Relaxed structures: Cu3SbSe4

In Cu3SbSe4, one Sb atom in 4 was replaced by Si, Sn or W. All runs used one cell of 32 atoms, in which the atoms and the lattice relaxed.

Si substituting for Sb in Cu3SbSe4 (I-42m), 1 in 4, relaxed in r2SCAN:
{"group": "I-4m2", "cell": {"a": 7.935, "c": 22.425}, "sites": [["Cu", "4e", 0, 0, 0.2534], ["Cu", "4f", 0, 0.5, 0.5005], ["Cu", "16j", 0.2443, 0.2456, 0.1226], ["Sb", "2b", 0, 0, 0.5], ["Sb", "2c", 0, 0.5, 0.25], ["Sb", "2d", 0, 0.5, 0.75], ["Se", "8i", 0, 0.2314, 0.8161], ["Se", "8i", 0, 0.2393, 0.3196], ["Se", "8i", 0, 0.2418, 0.059], ["Se", "8i", 0, 0.2655, 0.5672], ["Si", "2a", 0, 0, 0]]}

Si substituting for Sb in Cu3SbSe4 (I-42m), 1 in 4, relaxed in PBEsol:
{"group": "I-4m2", "cell": {"a": 7.879, "c": 22.239}, "sites": [["Cu", "4e", 0, 0, 0.2536], ["Cu", "4f", 0, 0.5, 0], ["Cu", "16j", 0.2446, 0.2459, 0.1227], ["Sb", "2b", 0, 0, 0.5], ["Sb", "2c", 0, 0.5, 0.25], ["Sb", "2d", 0, 0.5, 0.75], ["Se", "8i", 0, 0.2274, 0.8167], ["Se", "8i", 0, 0.2358, 0.3205], ["Se", "8i", 0, 0.2448, 0.0596], ["Se", "8i", 0, 0.2695, 0.5679], ["Si", "2a", 0, 0, 0]]}

Sn substituting for Sb in Cu3SbSe4 (I-42m), 1 in 4, relaxed in r2SCAN:
{"group": "I-4m2", "cell": {"a": 7.992, "c": 22.593}, "sites": [["Cu", "4e", 0, 0, 0.249], ["Cu", "4f", 0, 0.5, 0.5006], ["Cu", "16j", 0.2493, 0.2507, 0.3753], ["Sb", "2b", 0, 0, 0.5], ["Sb", "2c", 0, 0.5, 0.25], ["Sb", "2d", 0, 0.5, 0.75], ["Se", "8i", 0, 0.2333, 0.3163], ["Se", "8i", 0, 0.2351, 0.8175], ["Se", "8i", 0, 0.2636, 0.0658], ["Se", "8i", 0, 0.2653, 0.5669], ["Sn", "2a", 0, 0, 0]]}

Sn substituting for Sb in Cu3SbSe4 (I-42m), 1 in 4, relaxed in PBEsol:
{"group": "I-4m2", "cell": {"a": 7.939, "c": 22.388}, "sites": [["Cu", "4e", 0, 0, 0.2491], ["Cu", "4f", 0, 0.5, 0.5002], ["Cu", "16j", 0.2492, 0.2503, 0.3752], ["Sb", "2b", 0, 0, 0.5], ["Sb", "2c", 0, 0.5, 0.25], ["Sb", "2d", 0, 0.5, 0.75], ["Se", "8i", 0, 0.2292, 0.3172], ["Se", "8i", 0, 0.231, 0.8183], ["Se", "8i", 0, 0.2667, 0.0666], ["Se", "8i", 0, 0.2696, 0.5676], ["Sn", "2a", 0, 0, 0]]}

W substituting for Sb in Cu3SbSe4 (I-42m), 1 in 4, relaxed in r2SCAN:
{"group": "I-4m2", "cell": {"a": 7.995, "c": 22.402}, "sites": [["Cu", "4e", 0, 0, 0.2545], ["Cu", "4f", 0, 0.5, 0.5002], ["Cu", "16j", 0.2453, 0.2494, 0.8754], ["Sb", "2b", 0, 0, 0.5], ["Sb", "2c", 0, 0.5, 0.25], ["Sb", "2d", 0, 0.5, 0.75], ["Se", "8i", 0, 0.2272, 0.8152], ["Se", "8i", 0, 0.24, 0.3201], ["Se", "8i", 0, 0.2439, 0.0605], ["Se", "8i", 0, 0.2667, 0.5665], ["W", "2a", 0, 0, 0]]}

W substituting for Sb in Cu3SbSe4 (I-42m), 1 in 4, relaxed in PBEsol:
{"group": "I-4m2", "cell": {"a": 7.933, "c": 22.179}, "sites": [["Cu", "4e", 0, 0, 0.255], ["Cu", "4f", 0, 0.5, 0.0005], ["Cu", "16j", 0.2451, 0.2489, 0.8757], ["Sb", "2b", 0, 0, 0.5], ["Sb", "2c", 0, 0.5, 0.25], ["Sb", "2d", 0, 0.5, 0.75], ["Se", "8i", 0, 0.2244, 0.8156], ["Se", "8i", 0, 0.2376, 0.321], ["Se", "8i", 0, 0.2459, 0.061], ["Se", "8i", 0, 0.2697, 0.5671], ["W", "2a", 0, 0, 0]]}
